Relaxed structures: Cd2Al

In Cd2Al, every Cd atom was replaced by Cu, Zn, Pt or Au. Each began in the structure of Cd2Al, and the atoms and the lattice relaxed within its symmetry.

Cd2Al (Immm), relaxed in PBEsol (VASP):
{"group": "Immm", "cell": {"a": 2.95, "b": 4.229, "c": 9.554}, "sites": [["Al", "2d", 0, 0.5, 0], ["Cd", "4j", 0, 0.5, 0.3361]]}

Cd2Al (Immm), relaxed in LDA (Quantum ESPRESSO):
{"group": "Immm", "cell": {"a": 2.9, "b": 4.176, "c": 9.479}, "sites": [["Al", "2d", 0, 0.5, 0], ["Cd", "4j", 0, 0.5, 0.3358]]}

Cd2Al (Immm), relaxed in r2SCAN (GPAW):
{"group": "Immm", "cell": {"a": 2.934, "b": 4.262, "c": 9.685}, "sites": [["Al", "2d", 0, 0.5, 0], ["Cd", "4j", 0, 0.5, 0.3369]]}

Cd2Al (Immm), relaxed in OFR2 (VASP):
{"group": "Immm", "cell": {"a": 2.923, "b": 4.241, "c": 9.66}, "sites": [["Al", "2b", 0, 0.5, 0.5], ["Cd", "4j", 0, 0.5, 0.1633]]}

Cd2Al (Immm), relaxed in WC (SIESTA):
{"group": "Immm", "cell": {"a": 2.954, "b": 4.222, "c": 9.388}, "sites": [["Al", "2b", 0, 0.5, 0.5], ["Cd", "4j", 0, 0.5, 0.1642]]}

Cu2Al (Immm), relaxed in PBEsol (VASP) (doubtful):
{"group": "Immm", "cell": {"a": 2.891, "b": 3.157, "c": 8.065}, "sites": [["Al", "2d", 0, 0.5, 0], ["Cu", "4j", 0, 0.5, 0.3327]]}

Cu2Al (Immm), relaxed in OFR2 (VASP):
{"group": "Immm", "cell": {"a": 2.877, "b": 3.156, "c": 8.05}, "sites": [["Al", "2b", 0, 0.5, 0.5], ["Cu", "4j", 0, 0.5, 0.1672]]}

Zn2Al (Immm), relaxed in PBEsol (VASP):
{"group": "Immm", "cell": {"a": 2.81, "b": 3.931, "c": 8.146}, "sites": [["Al", "2d", 0, 0.5, 0], ["Zn", "4j", 0, 0.5, 0.3328]]}

Zn2Al (Immm), relaxed in OFR2 (VASP):
{"group": "Immm", "cell": {"a": 2.812, "b": 3.921, "c": 8.086}, "sites": [["Al", "2d", 0, 0.5, 0], ["Zn", "4j", 0, 0.5, 0.3331]]}

Pt2Al (I4/mmm), relaxed in PBEsol (VASP):
{"group": "I4/mmm", "cell": {"a": 2.835, "c": 10.75}, "sites": [["Al", "2a", 0, 0, 0], ["Pt", "4e", 0, 0, 0.3483]]}

Pt2Al (I4/mmm), relaxed in OFR2 (VASP):
{"group": "I4/mmm", "cell": {"a": 2.834, "c": 10.786}, "sites": [["Al", "2b", 0, 0, 0.5], ["Pt", "4e", 0, 0, 0.151]]}

Au2Al (I4/mmm), relaxed in LDA (Quantum ESPRESSO):
{"group": "I4/mmm", "cell": {"a": 3.304, "c": 8.649}, "sites": [["Al", "2b", 0, 0, 0.5], ["Au", "4e", 0, 0, 0.1571]]}

Au2Al (I4/mmm), relaxed in r2SCAN (GPAW):
{"group": "I4/mmm", "cell": {"a": 3.346, "c": 8.874}, "sites": [["Al", "2b", 0, 0, 0.5], ["Au", "4e", 0, 0, 0.1558]]}

Au2Al (I4/mmm), relaxed in OFR2 (VASP):
{"group": "I4/mmm", "cell": {"a": 3.335, "c": 8.718}, "sites": [["Al", "2b", 0, 0, 0.5], ["Au", "4e", 0, 0, 0.1568]]}

Au2Al (I4/mmm), relaxed in WC (SIESTA):
{"group": "I4/mmm", "cell": {"a": 3.325, "c": 8.823}, "sites": [["Al", "2b", 0, 0, 0.5], ["Au", "4e", 0, 0, 0.157]]}

Au2Al (Immm), held on the lattice of Cd2Al, relaxed in PBEsol (VASP) (doubtful):
{"group": "Immm", "cell": {"a": 2.949, "b": 4.229, "c": 9.556}, "sites": [["Al", "2d", 0, 0.5, 0], ["Au", "4j", 0, 0.5, 0.3469]]}

Au2Al (Immm), held on the lattice of Cd2Al, relaxed in OFR2 (VASP):
{"group": "Immm", "cell": {"a": 2.924, "b": 4.24, "c": 9.662}, "sites": [["Al", "2d", 0, 0.5, 0], ["Au", "4j", 0, 0.5, 0.3494]]}
